Computed properties of Ag4Hg2Sn2SeS7 (P1)

Ag4Hg2Sn2SeS7 was built from Ag2HgSnSe4 (Pmn21) by replacing 87.5% of the Se by S in an ordered pattern.

We optimised the atoms and lattice with plane-wave r2SCAN in VASP. We then ran the hybrid HSE06 (VASP) on the result. For comparison we relaxed it with PBEsol (VASP).

Computing times, on virtual CPUs of a shared Intel Xeon server
Method | k-points | One run
r2SCAN (VASP) | 3×4×4 | not given
r2SCAN (GPAW) | 3×4×4 | 23 min on 8 CPUs
PBEsol (VASP) | 3×4×4 | not given
MS-PBEl (VASP) | 3×4×4 | not given
B1WC (VASP) | 2×2×2 | not given
HSE06 (VASP) | 2×2×2 | not given
One run is the wall time to compute the 16-atom cell from scratch, at fixed geometry with those k-points, plus any analysis of its bands, orbitals and charges, which differs between methods.

Spin-orbit coupling is left out of the properties listed below, though the crystal holds Hg. The formation energy's elemental references include the S8 molecule.

The crystal is triclinic (P1). Its primitive cell in extended XYZ format, in Å:
16
Lattice="8.1511 -0.0042 0.0009 -0.0036 7.239 0.0001 0.0007 0 6.8181" pbc="T T T"
S 8.107 4.7 0.93
S 4.126 2.576 4.354
S 8.134 2.348 4.517
S 4.119 4.932 1.1
S 2.102 6.012 4.305
S 6.037 6.056 4.3
S 6.158 1.219 0.901
Se 1.976 1.122 0.967
Ag 2.02 5.841 6.812
Ag 2.094 1.24 3.629
Ag 6.145 6.068 0.01
Ag 6.102 1.226 3.428
Sn 8.107 2.423 0.122
Sn 4.081 4.841 3.519
Hg 8.125 4.698 3.516
Hg 4.053 2.569 0.131

At 0 K, the machine-learned potential SevenNet-0 finds no imaginary vibration in a supercell of 32 atoms.

Property | Method and value
Band gap (eV) | r2SCAN gives 0.33, HSE06 gives 1.02, PBEsol gives 0.00
Formation energy (eV/atom) | r2SCAN gives −0.307, PBEsol gives −0.235
Volume per atom (Å³) | r2SCAN gives 25.14, PBEsol gives 24.34
Harmonic-mean electron mass (m_e) | r2SCAN gives 0.075

In r2SCAN the gap is direct; the valence edge is mainly S p and Ag d.